Relaxed structures: NbCo2

Biaxial strain was applied to NbCo2 in the (110) plane. Positive strain is tensile. The atoms and the rest of the lattice relaxed, so that the only stress is the imposed one.

NbCo2 (Fd-3m), -0.75% biaxial strain in the (110) plane, relaxed in PBE (VASP):
{"group": "Imma", "cell": {"a": 4.715, "b": 4.778, "c": 6.668}, "sites": [["Co", "4b", 0, 0, 0.5], ["Co", "4c", 0.25, 0.25, 0.25], ["Nb", "4e", 0, 0.25, 0.8758]]}

NbCo2 (Fd-3m), -1.5% biaxial strain in the (110) plane, relaxed in PBE (VASP):
{"group": "Imma", "cell": {"a": 4.679, "b": 4.807, "c": 6.617}, "sites": [["Co", "4b", 0, 0, 0.5], ["Co", "4c", 0.25, 0.25, 0.25], ["Nb", "4e", 0, 0.25, 0.8765]]}

NbCo2 (Fd-3m), -2.25% biaxial strain in the (110) plane, relaxed in PBE (VASP):
{"group": "Imma", "cell": {"a": 4.644, "b": 4.838, "c": 6.567}, "sites": [["Co", "4b", 0, 0, 0.5], ["Co", "4c", 0.25, 0.25, 0.25], ["Nb", "4e", 0, 0.25, 0.8773]]}

NbCo2 (Fd-3m), -2.25% biaxial strain in the (110) plane, other dimensions held, relaxed in PBE (VASP):
{"group": "Imma", "cell": {"a": 4.644, "b": 4.75, "c": 6.567}, "sites": [["Co", "4b", 0, 0, 0.5], ["Co", "4c", 0.25, 0.25, 0.25], ["Nb", "4e", 0, 0.25, 0.8761]]}
